Computed properties of Cd3Hg2S3Se2 (C2)

The starting structure is that of CdS (F-43m), with 2/5 of the Cd replaced by Hg and 2/5 of the S replaced by Se in one ordered arrangement.

Method
The geometry is from HSE06 (our DFT code, 420 eV cutoff) under symmetry constraints. Values from r2SCAN (our DFT code) and the machine-learned potential PET-MAD-S 1.6 follow a separate relaxation.

Computing times, on virtual CPUs of a shared AMD EPYC server
Method | k-points | One run
HSE06 (our DFT code) | 5×5×4 | 90 s on 6 CPUs
HSE06 (VASP) | 3×3×2 | not given
r2SCAN (our DFT code) | 5×5×4 | 2.2 min on 1 CPU
OFR2 (VASP) | 5×5×4 | not given
r2SCAN+rVV10 (our DFT code) | 5×5×4 | 74 s on 1 CPU
HSEsol (our DFT code) | 3×3×2 | 1.8 min on 1 CPU
PET-MAD-S 1.6 | n/a | under 1 s on 1 CPU
One run is the wall time to compute the 10-atom cell from scratch, at fixed geometry with those k-points, plus any analysis of its bands, orbitals and charges, which differs between methods. Semilocal runs correct the energies, forces and stresses of HSE06 (VASP) and HSEsol (our DFT code) for a coarse k-mesh, and a single run's time leaves them out.

Spin-orbit coupling is left out of the properties listed below, though the crystal holds Hg. The formation energy's elemental references include the S8 molecule.

Structure
The crystal is monoclinic (C2). Its primitive cell in fractional coordinates:
a, b, c = 7.347, 7.347, 9.486 Å; α, β, γ = 130.16°, 130.16°, 48.22°
S 0.6507 0.7524 0.0999
S 0.4476 0.5524 0.5
S 0.2476 0.3493 0.9001
Se 0.8526 0.9486 0.7007
Se 0.0514 0.1474 0.2993
Cd 0.3979 0.9988 0.6073
Cd 0.2184 0.7816 0
Cd 0.0012 0.6021 0.3927
Hg 0.7944 0.4121 0.8011
Hg 0.5879 0.2056 0.1989

Stability
At 0 K, PBEsol in our DFT code finds no imaginary vibration at the zone centre.

Properties
Band gap (eV): HSE06 gives 1.12, r2SCAN gives 0.60
Formation energy (eV/atom): HSE06 gives −0.567, r2SCAN gives −0.565, PET-MAD-S 1.6 gives −0.568
Volume per atom (Å³): HSE06 gives 27.02, r2SCAN gives 26.97, PET-MAD-S 1.6 gives 27.05
Bulk modulus (GPa): PET-MAD-S 1.6 gives 53

In HSE06 the gap is direct; the valence edge is mainly S p and Se p; the conduction edge is mainly Hg s, Cd s and S s. Local-orbital LDA in the program GPAW disagrees on the band gap, giving 0.00 eV. PBEsol in our DFT code disagrees on the band gap, giving 0.14 eV.